Relaxed structures: CoNiCl6

The Co and Ni atoms of CoNiCl6 were arranged in different patterns on the sites that they share. All patterns used one cell of 24 atoms with 6 of these sites, and the atoms and the lattice relaxed.

CoNiCl6 (P-31m), spin-polarized, relaxed in rev-vdW-DF2 (VASP):
{"group": "P-31m", "cell": {"a": 5.884, "c": 5.641}, "sites": [["Cl", "6k", 0, 0.3011, 0.2577], ["Co", "1b", 0, 0, 0.5], ["Ni", "1a", 0, 0, 0]]}
